Relaxed structures: Ta2NbIr

One point defect at a time was put into Ta2NbIr: Ir-on-Nb antisite; Ta vacancy; Ir vacancy. The perfect cell has 32 atoms. Its lattice was held, and the atoms relaxed.

Ta2NbIr (Fm-3m), relaxed in r2SCAN (VASP):
{"group": "Fm-3m", "cell": {"a": 6.442}, "sites": [["Ir", "4b", 0, 0, 0.5], ["Nb", "4a", 0, 0, 0], ["Ta", "8c", 0.25, 0.25, 0.25]]}

Ta2NbIr (Fm-3m), relaxed in PBEsol (Quantum ESPRESSO):
{"group": "Fm-3m", "cell": {"a": 6.396}, "sites": [["Ir", "4b", 0, 0, 0.5], ["Nb", "4a", 0, 0, 0], ["Ta", "8c", 0.25, 0.25, 0.25]]}

A neutral Ir-on-Nb antisite in Ta2NbIr (Fm-3m), 32-atom cell, relaxed in r2SCAN (VASP):
{"group": "Fm-3m", "cell": {"a": 12.883}, "sites": [["Ir", "4a", 0, 0, 0], ["Ir", "8c", 0.25, 0.25, 0.25], ["Ir", "24e", 0, 0, 0.2512], ["Nb", "4b", 0, 0, 0.5], ["Nb", "24d", 0, 0.25, 0.25], ["Ta", "32f", 0.1249, 0.1249, 0.1249], ["Ta", "32f", 0.1251, 0.1251, 0.3749]]}

A neutral Ir-on-Nb antisite in Ta2NbIr (Fm-3m), 32-atom cell, relaxed in PBEsol (Quantum ESPRESSO):
{"group": "Fm-3m", "cell": {"a": 12.793}, "sites": [["Ir", "4a", 0, 0, 0], ["Ir", "8c", 0.25, 0.25, 0.25], ["Ir", "24e", 0, 0, 0.2515], ["Nb", "4b", 0, 0, 0.5], ["Nb", "24d", 0, 0.25, 0.25], ["Ta", "32f", 0.1248, 0.1248, 0.1248], ["Ta", "32f", 0.1252, 0.1252, 0.3748]]}

A neutral Ta vacancy in Ta2NbIr (Fm-3m), 32-atom cell, relaxed in r2SCAN (VASP):
{"group": "F-43m", "cell": {"a": 12.883}, "sites": [["Ir", "16e", 0.1259, 0.1259, 0.3741], ["Ir", "16e", 0.1272, 0.1272, 0.8728], ["Nb", "16e", 0.1212, 0.1212, 0.1212], ["Nb", "16e", 0.124, 0.124, 0.624], ["Ta", "4b", 0, 0, 0.5], ["Ta", "4c", 0.25, 0.25, 0.25], ["Ta", "4d", 0.25, 0.25, 0.75], ["Ta", "24f", 0, 0, 0.2473], ["Ta", "24g", 0.0022, 0.25, 0.25]]}

A neutral Ta vacancy in Ta2NbIr (Fm-3m), 32-atom cell, relaxed in PBEsol (Quantum ESPRESSO):
{"group": "F-43m", "cell": {"a": 12.793}, "sites": [["Ir", "16e", 0.1255, 0.1255, 0.3745], ["Ir", "16e", 0.1267, 0.1267, 0.8733], ["Nb", "16e", 0.1215, 0.1215, 0.1215], ["Nb", "16e", 0.1241, 0.1241, 0.6241], ["Ta", "4b", 0, 0, 0.5], ["Ta", "4c", 0.25, 0.25, 0.25], ["Ta", "4d", 0.25, 0.25, 0.75], ["Ta", "24f", 0, 0, 0.2473], ["Ta", "24g", 0.0022, 0.25, 0.25]]}

A neutral Ir vacancy in Ta2NbIr (Fm-3m), 32-atom cell, relaxed in r2SCAN (VASP):
{"group": "Fm-3m", "cell": {"a": 12.883}, "sites": [["Ir", "4a", 0, 0, 0], ["Ir", "24d", 0, 0.25, 0.25], ["Nb", "8c", 0.25, 0.25, 0.25], ["Nb", "24e", 0, 0, 0.2492], ["Ta", "32f", 0.1229, 0.1229, 0.3771], ["Ta", "32f", 0.1254, 0.1254, 0.1254]]}

A neutral Ir vacancy in Ta2NbIr (Fm-3m), 32-atom cell, relaxed in PBEsol (Quantum ESPRESSO):
{"group": "Fm-3m", "cell": {"a": 12.793}, "sites": [["Ir", "4a", 0, 0, 0], ["Ir", "24d", 0, 0.25, 0.25], ["Nb", "8c", 0.25, 0.25, 0.25], ["Nb", "24e", 0, 0, 0.2492], ["Ta", "32f", 0.123, 0.123, 0.377], ["Ta", "32f", 0.1253, 0.1253, 0.1253]]}
